Relaxed structures: Pb4Se3Te

One point defect at a time was put into Pb4Se3Te: Se vacancy (site 2 of 2); Se-on-Te antisite; Te interstitial. The perfect cell has 32 atoms. Its lattice was held, and the atoms relaxed.

A neutral Se vacancy (site 2 of 2) in Pb4Se3Te (I4/mmm), 32-atom cell, relaxed in r2SCAN:
{"group": "I-42m", "cell": {"a": 8.882, "c": 25.082}, "sites": [["Pb", "4e", 0, 0, 0.1202], ["Pb", "4e", 0, 0, 0.3729], ["Pb", "8h", 0, 0.5, 0.1251], ["Pb", "8i", 0.2494, 0.2494, 0.7544], ["Pb", "8i", 0.25, 0.25, 0.9958], ["Se", "2b", 0, 0, 0.5], ["Se", "4c", 0, 0.5, 0], ["Se", "4d", 0, 0.5, 0.25], ["Se", "4e", 0, 0, 0.2473], ["Se", "8i", 0.25, 0.25, 0.875], ["Te", "8i", 0.2497, 0.2497, 0.1247]]}

A neutral Se vacancy (site 2 of 2) in Pb4Se3Te (I4/mmm), 32-atom cell, relaxed in PBEsol:
{"group": "I-42m", "cell": {"a": 8.771, "c": 24.755}, "sites": [["Pb", "4e", 0, 0, 0.1204], ["Pb", "4e", 0, 0, 0.3729], ["Pb", "8h", 0, 0.5, 0.1252], ["Pb", "8i", 0.2496, 0.2496, 0.7541], ["Pb", "8i", 0.2498, 0.2498, 0.9959], ["Se", "2b", 0, 0, 0.5], ["Se", "4c", 0, 0.5, 0], ["Se", "4d", 0, 0.5, 0.25], ["Se", "4e", 0, 0, 0.2466], ["Se", "8i", 0.25, 0.25, 0.375], ["Te", "8i", 0.2498, 0.2498, 0.1247]]}

A neutral Se-on-Te antisite in Pb4Se3Te (I4/mmm), 32-atom cell, relaxed in r2SCAN:
{"group": "I4/mmm", "cell": {"a": 8.882, "c": 25.082}, "sites": [["Pb", "4e", 0, 0, 0.1262], ["Pb", "4e", 0, 0, 0.3712], ["Pb", "8f", 0.25, 0.25, 0.25], ["Pb", "8g", 0, 0.5, 0.1208], ["Pb", "8h", 0.244, 0.244, 0], ["Se", "2a", 0, 0, 0], ["Se", "4c", 0, 0.5, 0], ["Se", "4e", 0, 0, 0.2482], ["Se", "16m", 0.2499, 0.2499, 0.1247], ["Te", "2b", 0, 0, 0.5], ["Te", "4d", 0, 0.5, 0.25]]}

A neutral Se-on-Te antisite in Pb4Se3Te (I4/mmm), 32-atom cell, relaxed in PBEsol:
{"group": "I4/mmm", "cell": {"a": 8.771, "c": 24.755}, "sites": [["Pb", "4e", 0, 0, 0.1258], ["Pb", "4e", 0, 0, 0.371], ["Pb", "8f", 0.25, 0.25, 0.25], ["Pb", "8g", 0, 0.5, 0.121], ["Pb", "8h", 0.244, 0.244, 0], ["Se", "2a", 0, 0, 0], ["Se", "4c", 0, 0.5, 0], ["Se", "4e", 0, 0, 0.2481], ["Se", "16m", 0.25, 0.25, 0.3752], ["Te", "2b", 0, 0, 0.5], ["Te", "4d", 0, 0.5, 0.25]]}

A neutral Te interstitial in Pb4Se3Te (I4/mmm), 32-atom cell, relaxed in r2SCAN:
33
Lattice="6.2808 6.2808 0 -6.2808 6.2808 0 0 -6.2808 12.5412" pbc="T T T"
Pb 0.071 9.358 0.038
Te -2.99 3.123 0.077
Se 0.54 3.976 2.091
Pb -0.115 -0.157 3.005
Pb -0.237 6.536 3.079
Se -0.226 9.471 3.138
Pb -3.496 3.298 3.224
Pb 3.136 3.252 3.246
Se -3.163 6.221 3.182
Se 3.194 6.209 3.2
Te -0.623 2.717 3.899
Pb -3.127 0.069 6.198
Pb -3.14 6.277 6.245
Te 0.002 -0.068 6.299
Pb -6.197 3.094 6.252
Se -3.225 3.067 6.312
Te 0.009 6.179 6.285
Se 3.172 3.063 6.361
Pb 0.307 3.117 6.751
Se 0.018 -3.113 9.163
Pb -3.094 3.185 9.303
Pb 3.241 3.186 9.355
Se -3.079 -0.047 9.455
Pb -0.061 -0.042 9.512
Se 3.201 -0.043 9.45
Pb -0.066 6.189 9.494
Se 0.027 3.172 9.654
Pb 0.059 -3.445 12.086
Se -6.204 -0.016 12.519
Pb -3.142 -0.015 12.478
Pb 3.043 -0.018 12.531
Se 0.065 0.156 12.492
Te -3.022 3.122 12.505

A neutral Te interstitial in Pb4Se3Te (I4/mmm), 32-atom cell, relaxed in PBEsol:
33
Lattice="6.2018 6.2018 0 -6.2018 6.2018 0 0 -6.2018 12.3776" pbc="T T T"
Te -2.964 3.098 0.063
Pb 3.046 6.179 0.064
Pb 0.068 9.217 0.057
Se 0.578 3.951 1.986
Pb -0.108 -0.15 2.976
Se -3.187 6.168 3.112
Se 3.075 6.189 3.148
Pb -0.234 6.433 3.065
Se -0.232 9.338 3.079
Pb 3.066 3.128 3.228
Pb -3.463 3.166 3.18
Te -0.585 2.711 3.835
Pb -6.098 3.093 6.136
Pb -3.094 0.02 6.177
Te -0.02 -0.008 6.201
Se -3.122 3.068 6.205
Pb -3.11 6.154 6.219
Te -0.013 6.155 6.215
Se 3.168 3.077 6.266
Pb 0.303 3.116 6.67
Se 0.036 -3.063 9.012
Pb -3.046 3.085 9.18
Pb 3.195 3.089 9.239
Se -3.081 -0.003 9.307
Se 3.124 0.001 9.309
Pb 0.011 -0.02 9.393
Pb 0.007 6.134 9.375
Se 0.041 3.129 9.533
Pb 0.05 -3.443 11.889
Se 0.029 0.107 12.329
Te -3.004 3.095 12.329
Pb -3.074 -0.015 12.374
Se 0.029 6.13 12.365
